Relaxed structures: MnMoN2

Biaxial strain was applied to MnMoN2 in the (11-20) plane. Positive strain is tensile. The atoms and the rest of the lattice relaxed, so that the only stress is the imposed one.

MnMoN2 (P-6m2), spin-polarized, relaxed in PBEsol:
{"group": "P-6m2", "cell": {"a": 2.816, "c": 10.504}, "sites": [["Mn", "2g", 0, 0, 0.2514], ["Mo", "1a", 0, 0, 0], ["Mo", "1b", 0, 0, 0.5], ["N", "2h", "1/3", "2/3", 0.1294], ["N", "2i", "2/3", "1/3", 0.3686]]}

MnMoN2 (P-6m2), -1% biaxial strain in the (11-20) plane, spin-polarized, relaxed in PBEsol:
{"group": "Amm2", "cell": {"a": 10.399, "b": 2.834, "c": 4.829}, "sites": [["Mn", "4c", 0.2513, 0, 0.0002], ["Mo", "2a", 0, 0, 0.0006], ["Mo", "2b", 0.5, 0, 0.9993], ["N", "4c", 0.1301, 0, 0.3346], ["N", "4c", 0.368, 0, 0.6652]]}

MnMoN2 (P-6m2), +1% biaxial strain in the (11-20) plane, spin-polarized, relaxed in PBEsol:
{"group": "Amm2", "cell": {"a": 10.609, "b": 2.801, "c": 4.927}, "sites": [["Mn", "4c", 0.2514, 0, 0.9999], ["Mo", "2a", 0, 0, 0.9996], ["Mo", "2b", 0.5, 0, 0.0005], ["N", "4c", 0.1287, 0, 0.3325], ["N", "4c", 0.3693, 0, 0.6676]]}

MnMoN2 (P-6m2), +2% biaxial strain in the (11-20) plane, spin-polarized, relaxed in PBEsol:
{"group": "Amm2", "cell": {"a": 10.714, "b": 2.787, "c": 4.976}, "sites": [["Mn", "4c", 0.2488, 0, 0.9998], ["Mo", "2a", 0, 0, 0.0006], ["Mo", "2b", 0.5, 0, 0.9996], ["N", "4c", 0.1296, 0, 0.6679], ["N", "4c", 0.372, 0, 0.3322]]}

MnMoN2 (P-6m2), +2% biaxial strain in the (11-20) plane, other dimensions held, spin-polarized, relaxed in PBEsol:
{"group": "Amm2", "cell": {"a": 10.714, "b": 2.816, "c": 4.976}, "sites": [["Mn", "4c", 0.2513, 0, 0.9998], ["Mo", "2a", 0, 0, 0.9999], ["Mo", "2b", 0.5, 0, 0.0001], ["N", "4c", 0.1276, 0, 0.3329], ["N", "4c", 0.3708, 0, 0.6672]]}
